Relaxed structures: TaMn4Rh

In TaMn4Rh, one Rh atom in 4 was replaced by Ni or Ru. All runs used one cell of 24 atoms, in which the atoms and the lattice relaxed.

Ni substituting for Rh in TaMn4Rh (F-43m), 1 in 4, relaxed in r2SCAN:
{"group": "P-43m", "cell": {"a": 6.621}, "sites": [["Mn", "4e", 0.1275, 0.1275, 0.1275], ["Mn", "12i", 0.1298, 0.3737, 0.3737], ["Ni", "1b", 0.5, 0.5, 0.5], ["Rh", "3d", 0, 0, 0.5], ["Ta", "4e", 0.2505, 0.2505, 0.7495]]}

Ru substituting for Rh in TaMn4Rh (F-43m), 1 in 4, relaxed in r2SCAN:
{"group": "P-43m", "cell": {"a": 6.632}, "sites": [["Mn", "4e", 0.1268, 0.1268, 0.1268], ["Mn", "12i", 0.126, 0.3736, 0.3736], ["Rh", "3d", 0, 0, 0.5], ["Ru", "1b", 0.5, 0.5, 0.5], ["Ta", "4e", 0.2497, 0.2497, 0.7503]]}
